Relaxed structures: BaIr2PdGa4

Films of BaIr2PdGa4 with (11-20) faces were cut to different thicknesses. Each has the bulk's composition, and bare surfaces. Indices refer to the conventional cell of the ordered crystal (R-3m). The in-plane lattice was held at the bulk's, and all atoms relaxed.

BaIr2PdGa4 (R-3m), relaxed in PBEsol:
{"group": "R-3m", "cell": {"a": 4.252, "c": 28.452}, "sites": [["Ba", "3a", 0, 0, 0], ["Ga", "6c", 0, 0, 0.1321], ["Ga", "6c", 0, 0, 0.4095], ["Ir", "6c", 0, 0, 0.2253], ["Pd", "3b", 0, 0, 0.5]]}

The (11-20) surface of BaIr2PdGa4 (R-3m), 4.3 Å film, relaxed in r2SCAN:
16
Lattice="9.9396 0.0272 0 -1.8526 7.1574 0 0 0 15.1259" pbc="T T F"
Pd 4.97 0.014 6.066
Ga 2.356 0.031 6.227
Ga 5.731 7.153 6.227
Ba -0.926 3.579 6.337
Ga 4.956 2.595 6.491
Ga 3.131 4.59 6.491
Ir 2.483 2.24 7.135
Ir 5.604 4.945 7.135
Ir 6.53 1.366 7.991
Ir 1.557 5.819 7.991
Ga 4.057 1.011 8.635
Ga 4.03 6.173 8.635
Ba 0 0 8.789
Ga 1.43 3.61 8.899
Ga 6.657 3.574 8.899
Pd 4.043 3.592 9.06

The (11-20) surface of BaIr2PdGa4 (R-3m), 4.3 Å film, relaxed in PBEsol:
16
Lattice="9.796 0 0 -1.8453 7.1292 0 0 0 15.1259" pbc="T T F"
Pd 4.898 0 6.1
Ga 2.326 0.03 6.18
Ga 5.624 7.099 6.18
Ba -0.923 3.565 6.409
Ga 4.892 2.561 6.479
Ga 3.059 4.568 6.479
Ir 2.402 2.232 7.134
Ir 5.549 4.898 7.134
Ir 6.472 1.333 7.992
Ir 1.479 5.796 7.992
Ga 3.982 1.003 8.646
Ga 3.969 6.126 8.646
Ba 0 0 8.717
Ga 6.547 3.534 8.946
Ga 1.404 3.595 8.946
Pd 3.975 3.565 9.026

The (11-20) surface of BaIr2PdGa4 (R-3m), 6.4 Å film, relaxed in r2SCAN:
24
Lattice="9.9396 0.0272 0 -1.8526 7.1574 0 0 0 17.2519" pbc="T T F"
Ba -0.926 3.579 6.235
Ga 5.199 2.642 6.424
Ga 2.888 4.543 6.424
Pd 4.97 0.014 6.523
Ga 7.44 0.483 6.543
Ga 0.647 6.701 6.543
Ir 2.751 2.015 6.654
Ir 5.336 5.17 6.654
Ba 0 0 8.626
Ga 3.826 0.98 8.626
Ir 6.393 1.652 8.626
Ga 1.489 2.975 8.626
Pd 4.043 3.592 8.626
Ga 6.598 4.21 8.626
Ir 1.694 5.533 8.626
Ga 4.261 6.204 8.626
Ir 2.751 2.015 10.598
Ir 5.336 5.17 10.598
Pd 4.97 0.014 10.729
Ga 7.44 0.483 10.708
Ga 0.647 6.701 10.708
Ga 5.199 2.642 10.828
Ga 2.888 4.543 10.828
Ba -0.926 3.579 11.017

The (11-20) surface of BaIr2PdGa4 (R-3m), 6.4 Å film, relaxed in PBEsol:
24
Lattice="9.796 0 0 -1.8453 7.1292 0 0 0 17.2519" pbc="T T F"
Ba -0.923 3.565 6.274
Ga 5.14 2.613 6.426
Ga 2.81 4.516 6.426
Pd 4.898 0 6.529
Ga 7.363 0.472 6.53
Ga 0.587 6.657 6.53
Ir 2.692 1.993 6.657
Ir 5.258 5.136 6.657
Ba 0 0 8.626
Ga 3.755 0.958 8.626
Ir 6.312 1.633 8.626
Ga 1.43 2.947 8.626
Pd 3.975 3.565 8.626
Ga 6.521 4.182 8.626
Ir 1.638 5.496 8.626
Ga 4.196 6.172 8.626
Ir 2.692 1.993 10.594
Ir 5.258 5.136 10.594
Pd 4.898 0 10.723
Ga 7.363 0.472 10.721
Ga 0.587 6.657 10.721
Ga 5.14 2.613 10.826
Ga 2.81 4.516 10.826
Ba -0.923 3.565 10.978

The (11-20) surface of BaIr2PdGa4 (R-3m), 8.5 Å film, relaxed in r2SCAN:
32
Lattice="9.9396 0.0272 0 -1.8526 7.1574 0 0 0 19.3778" pbc="T T F"
Ba -0.926 3.579 6.217
Ga 5.18 2.625 6.42
Ga 2.907 4.56 6.42
Ga 7.416 0.473 6.486
Ga 0.671 6.712 6.486
Pd 4.97 0.014 6.551
Ir 2.743 2.019 6.655
Ir 5.344 5.165 6.655
Ba 0 0 8.545
Ir 6.353 1.629 8.59
Ga 1.504 2.983 8.613
Ga 6.583 4.202 8.613
Ir 1.734 5.555 8.59
Ga 3.709 0.984 8.669
Pd 4.043 3.592 8.711
Ga 4.378 6.201 8.669
Pd 4.97 0.014 10.667
Ga 5.304 2.622 10.709
Ga 2.783 4.562 10.709
Ga 7.509 0.623 10.765
Ir 2.661 1.976 10.787
Ba -0.926 3.579 10.832
Ir 5.426 5.208 10.787
Ga 0.578 6.561 10.765
Ir 6.271 1.587 12.722
Ir 1.816 5.598 12.722
Pd 4.043 3.592 12.827
Ga 1.598 3.133 12.891
Ga 6.489 4.051 12.891
Ga 3.833 0.981 12.958
Ga 4.254 6.203 12.958
Ba 0 0 13.161

The (11-20) surface of BaIr2PdGa4 (R-3m), 8.5 Å film, relaxed in PBEsol:
32
Lattice="9.796 0 0 -1.8453 7.1292 0 0 0 19.3778" pbc="T T F"
Ba -0.923 3.565 6.273
Ga 5.115 2.599 6.418
Ga 2.836 4.531 6.418
Ga 7.339 0.462 6.477
Ga 0.612 6.667 6.477
Pd 4.898 0 6.568
Ir 2.678 1.998 6.666
Ir 5.273 5.131 6.666
Ba 0 0 8.537
Ir 6.265 1.612 8.59
Ga 1.442 2.95 8.633
Ga 6.509 4.179 8.633
Ir 1.686 5.517 8.59
Ga 3.646 0.963 8.675
Pd 3.975 3.565 8.7
Ga 4.304 6.166 8.675
Pd 4.898 0 10.678
Ga 7.431 0.615 10.745
Ga 5.227 2.601 10.703
Ga 2.724 4.528 10.703
Ga 0.519 6.515 10.745
Ir 2.608 1.952 10.788
Ba -0.923 3.565 10.841
Ir 5.342 5.177 10.788
Ir 6.196 1.566 12.712
Ir 1.755 5.563 12.712
Pd 3.975 3.565 12.81
Ga 1.534 3.102 12.901
Ga 6.416 4.027 12.901
Ga 3.759 0.966 12.96
Ga 4.192 6.163 12.96
Ba 0 0 13.105

The (11-20) surface of BaIr2PdGa4 (R-3m), 10.6 Å film, relaxed in r2SCAN:
40
Lattice="9.9396 0.0272 0 -1.8526 7.1574 0 0 0 21.5037" pbc="T T F"
Ba -0.926 3.579 6.175
Ga 5.17 2.634 6.434
Ga 2.917 4.55 6.434
Pd 4.97 0.014 6.55
Ga 7.425 0.473 6.488
Ga 0.662 6.711 6.488
Ir 2.746 2.016 6.665
Ir 5.341 5.169 6.665
Ba 0 0 8.534
Ir 6.352 1.627 8.608
Ga 1.507 2.99 8.586
Ga 6.58 4.194 8.586
Ir 1.734 5.557 8.608
Ga 3.758 0.98 8.668
Pd 4.043 3.592 8.735
Ga 4.329 6.205 8.668
Pd 4.97 0.014 10.752
Ga 7.493 0.622 10.752
Ir 2.677 1.975 10.752
Ga 5.39 2.638 10.752
Ba -0.926 3.579 10.752
Ga 2.697 4.546 10.752
Ir 5.41 5.209 10.752
Ga 0.594 6.562 10.752
Ga 3.758 0.98 12.836
Pd 4.043 3.592 12.768
Ga 4.329 6.205 12.836
Ir 6.352 1.627 12.896
Ga 1.507 2.99 12.917
Ga 6.58 4.194 12.917
Ir 1.734 5.557 12.896
Ba 0 0 12.97
Ir 2.746 2.016 14.839
Ir 5.341 5.169 14.839
Pd 4.97 0.014 14.954
Ga 7.425 0.473 15.016
Ga 0.662 6.711 15.016
Ga 5.17 2.634 15.07
Ga 2.917 4.55 15.07
Ba -0.926 3.579 15.329

The (11-20) surface of BaIr2PdGa4 (R-3m), 10.6 Å film, relaxed in PBEsol:
40
Lattice="9.796 0 0 -1.8453 7.1292 0 0 0 21.5037" pbc="T T F"
Ba -0.923 3.565 6.233
Ga 5.112 2.607 6.437
Ga 2.839 4.522 6.437
Ga 7.349 0.464 6.488
Ga 0.601 6.665 6.488
Pd 4.898 0 6.57
Ir 2.686 1.995 6.673
Ir 5.265 5.134 6.673
Ba 0 0 8.548
Ir 6.268 1.61 8.613
Ga 1.446 2.958 8.602
Ga 6.505 4.171 8.602
Ir 1.683 5.52 8.613
Ga 3.687 0.959 8.675
Pd 3.975 3.565 8.726
Ga 4.263 6.17 8.675
Pd 4.898 0 10.752
Ga 7.419 0.613 10.752
Ir 2.625 1.96 10.752
Ga 5.302 2.611 10.752
Ba -0.923 3.565 10.752
Ga 2.648 4.519 10.752
Ir 5.326 5.17 10.752
Ga 0.531 6.516 10.752
Ga 3.687 0.959 12.829
Pd 3.975 3.565 12.778
Ga 4.263 6.17 12.829
Ir 6.268 1.61 12.891
Ga 1.446 2.958 12.902
Ga 6.505 4.171 12.902
Ir 1.683 5.52 12.891
Ba 0 0 12.956
Ir 2.686 1.995 14.831
Ir 5.265 5.134 14.831
Pd 4.898 0 14.934
Ga 7.349 0.464 15.016
Ga 0.601 6.665 15.016
Ga 5.112 2.607 15.067
Ga 2.839 4.522 15.067
Ba -0.923 3.565 15.271
